Relaxed structures: ZrMoN2

In ZrMoN2, every Zr atom was replaced by Ti or Hf. Each began in the structure of ZrMoN2, and the atoms and the lattice relaxed within its symmetry.

TiMoN2 (P-3m1), relaxed in PBE (GPAW):
{"group": "P-3m1", "cell": {"a": 2.863, "c": 5.569}, "sites": [["Mo", "1a", 0, 0, 0], ["N", "2d", "1/3", "2/3", 0.7423], ["Ti", "1b", 0, 0, 0.5]]}

TiMoN2 (P-3m1), held on the lattice of ZrMoN2, relaxed in PBE (GPAW):
{"group": "P-3m1", "cell": {"a": 2.967, "c": 5.83}, "sites": [["Mo", "1a", 0, 0, 0], ["N", "2d", "1/3", "2/3", 0.7444], ["Ti", "1b", 0, 0, 0.5]]}
